PtNi3SiGe (P-6m2)

PtNi3SiGe was modelled from CoNi3SiGe (P-6m2; itself made from Ni2Si by substitution) by replacing Co by Pt.

We optimised the atoms and lattice with plane-wave r2SCAN in VASP, keeping the symmetry. We then ran the hybrid HSE06 (VASP) on the result. For comparison we relaxed it with PBEsol (VASP) and the machine-learned potential PET-OMat-S.

Computing times, on virtual CPUs of a shared Intel Xeon server
Method | k-points | One run
r2SCAN (VASP) | 10×10×7 | not given
PBEsol (VASP) | 10×10×7 | not given
MGGAC (VASP) | 10×10×7 | not given
rSCAN (GPAW) | 10×10×7 | 2.6 min on 6 CPUs
HSE06 (VASP) | 8×8×6 | not given
PET-OMat-S | n/a | under 1 s on 1 CPU
PBEsol+DMFT (w2dynamics) | 18×18×12 | not given
One run is the wall time to compute the 6-atom cell from scratch, at fixed geometry with those k-points, plus any analysis of its bands, orbitals and charges, which differs between methods. HSE06 (VASP) takes its exact exchange from every second k-point along each axis. DMFT's k-points and times are for primitive cells, which can have fewer atoms, and one run covers its bands and all the iterations of its loop.

A machine-learned potential finds that this structure, once disturbed, distorts and gains at least 89 meV per atom. The properties listed below are for a state with no moment on Ni. Optical values are for the mean permittivity over polarisations, from direct transitions, broadened by 0.1 eV or more, and lack excitons, local fields and phonons. They have a k-mesh of their own (16×16×12), which can leave them a few per cent off. Free electrons have Gaussian fillings of 0.2 eV here, and an assumed damping of 0.1 eV. In tests on known metals, the reflectance of orange or red light was typically 5 points off, but up to 30 in coloured ones such as copper and gold. In tests on known crystals, the index and extinction at 193 nm were typically 0.1 off, and at times 0.6. HSE06 tends to make a metal's bands too wide and its moments too large, so a GGA is often nearer to measurement. The density of states is a broadened average over interpolated bands, and can be 20% or more from the value at the Fermi level itself.

The crystal is hexagonal, P-6m2 (No. 187), with a = 4.073 Å, c = 5.167 Å. Its sites are Si 1d (1/3, 2/3, 1/2); Pt 1c (1/3, 2/3, 0); Ni 1f (2/3, 1/3, 1/2), 2g (0, 0, 0.267); Ge 1e (2/3, 1/3, 0).

At 0 K, PET-OMat-S finds it unstable against strain.

Property | r2SCAN | HSE06 | PBEsol | PET-OMat-S
Formation energy (eV/atom) | −0.282 | n/a | −0.363 | −0.303
Volume per atom (Å³) | 12.37 | n/a | 12.25 | 12.71
Reflectance at 589 nm (%) | 47.5 | n/a | 48.0 | n/a
Refractive index at 589 nm | 2.74 | n/a | 2.85 | n/a
Extinction coefficient at 193 nm | 1.96 | n/a | 2.20 | n/a
Density of states at E_F (states/eV per atom) | 0.57 | 0.35 | 0.59 | n/a

It has no band gap in r2SCAN, and the states at the Fermi level are mainly Ni d. It has none in HSE06 either. Dynamical mean-field theory (PBEsol+DMFT in w2dynamics; U = 8.5 eV and J = 0.93 eV on Ni d) describes the paramagnet at 600 K. Such results depend on U and J. The paramagnet is a Fermi liquid. It has a mass enhancement of 1.4 and no large unscreened d moment.